Relaxed structures: LiMgTeI

In LiMgTeI, every Mg atom was replaced by Ca or Cd. Each began in the structure of LiMgTeI, and the atoms and the lattice relaxed within its symmetry.

LiMgTeI (R3m), relaxed in PBEsol (Quantum ESPRESSO):
{"group": "R3m", "cell": {"a": 4.533, "c": 22.116}, "sites": [["I", "3a", 0, 0, 0.6228], ["Li", "3a", 0, 0, 0.9995], ["Mg", "3a", 0, 0, 0.4939], ["Te", "3a", 0, 0, 0.122]]}

LiMgTeI (R3m), relaxed in PBEsol+D3(BJ) (GPAW):
{"group": "R3m", "cell": {"a": 4.479, "c": 21.641}, "sites": [["I", "3a", 0, 0, 0.624], ["Li", "3a", 0, 0, 0.9984], ["Mg", "3a", 0, 0, 0.4941], ["Te", "3a", 0, 0, 0.1217]]}

LiMgTeI (R3m), relaxed in LDA (SIESTA):
{"group": "R3m", "cell": {"a": 4.491, "c": 21.769}, "sites": [["I", "3a", 0, 0, 0.624], ["Li", "3a", 0, 0, 0.9989], ["Mg", "3a", 0, 0, 0.4937], ["Te", "3a", 0, 0, 0.1216]]}

LiCaTeI (R3m), relaxed in PBEsol (Quantum ESPRESSO):
{"group": "R3m", "cell": {"a": 4.822, "c": 23.023}, "sites": [["Ca", "3a", 0, 0, 0.5056], ["I", "3a", 0, 0, 0.3716], ["Li", "3a", 0, 0, 0.0007], ["Te", "3a", 0, 0, 0.8839]]}

LiCaTeI (R3m), relaxed in PBEsol+D3(BJ) (GPAW):
{"group": "R3m", "cell": {"a": 4.732, "c": 22.685}, "sites": [["Ca", "3a", 0, 0, 0.4957], ["I", "3a", 0, 0, 0.63], ["Li", "3a", 0, 0, 0.9977], ["Te", "3a", 0, 0, 0.1149]]}

LiCaTeI (R3m), relaxed in LDA (SIESTA):
{"group": "R3m", "cell": {"a": 4.752, "c": 22.36}, "sites": [["Ca", "3a", 0, 0, 0.5054], ["I", "3a", 0, 0, 0.3699], ["Li", "3a", 0, 0, 0.0028], ["Te", "3a", 0, 0, 0.8836]]}

LiCdTeI (R3m), relaxed in PBEsol (Quantum ESPRESSO):
{"group": "R3m", "cell": {"a": 4.578, "c": 22.162}, "sites": [["Cd", "3a", 0, 0, 0.4933], ["I", "3a", 0, 0, 0.6258], ["Li", "3a", 0, 0, 0.9978], ["Te", "3a", 0, 0, 0.1212]]}

LiCdTeI (R3m), relaxed in PBEsol+D3(BJ) (GPAW):
{"group": "R3m", "cell": {"a": 4.512, "c": 21.592}, "sites": [["Cd", "3a", 0, 0, 0.4933], ["I", "3a", 0, 0, 0.6273], ["Li", "3a", 0, 0, 0.9966], ["Te", "3a", 0, 0, 0.121]]}

LiCdTeI (R3m), relaxed in LDA (SIESTA):
{"group": "R3m", "cell": {"a": 4.517, "c": 21.515}, "sites": [["Cd", "3a", 0, 0, 0.5068], ["I", "3a", 0, 0, 0.3732], ["Li", "3a", 0, 0, 0.0032], ["Te", "3a", 0, 0, 0.8786]]}

LiCdTeI (R3m), held on the lattice of LiMgTeI, relaxed in r2SCAN (VASP):
{"group": "R3m", "cell": {"a": 4.558, "c": 22.304}, "sites": [["Cd", "3a", 0, 0, 0.4934], ["I", "3a", 0, 0, 0.6258], ["Li", "3a", 0, 0, 0.9984], ["Te", "3a", 0, 0, 0.1207]]}

LiCdTeI (R3m), held on the lattice of LiMgTeI, relaxed in PBEsol (Quantum ESPRESSO):
{"group": "R3m", "cell": {"a": 4.533, "c": 22.116}, "sites": [["Cd", "3a", 0, 0, 0.506], ["I", "3a", 0, 0, 0.3741], ["Li", "3a", 0, 0, 0.0022], ["Te", "3a", 0, 0, 0.8795]]}

LiCdTeI (R3m), held on the lattice of LiMgTeI, relaxed in PBEsol+D3(BJ) (GPAW):
{"group": "R3m", "cell": {"a": 4.478, "c": 21.661}, "sites": [["Cd", "3a", 0, 0, 0.4939], ["I", "3a", 0, 0, 0.6269], ["Li", "3a", 0, 0, 0.9969], ["Te", "3a", 0, 0, 0.1204]]}

LiCdTeI (R3m), held on the lattice of LiMgTeI, relaxed in LDA (SIESTA):
{"group": "R3m", "cell": {"a": 4.49, "c": 21.777}, "sites": [["Cd", "3a", 0, 0, 0.5063], ["I", "3a", 0, 0, 0.3743], ["Li", "3a", 0, 0, 0.0022], ["Te", "3a", 0, 0, 0.879]]}
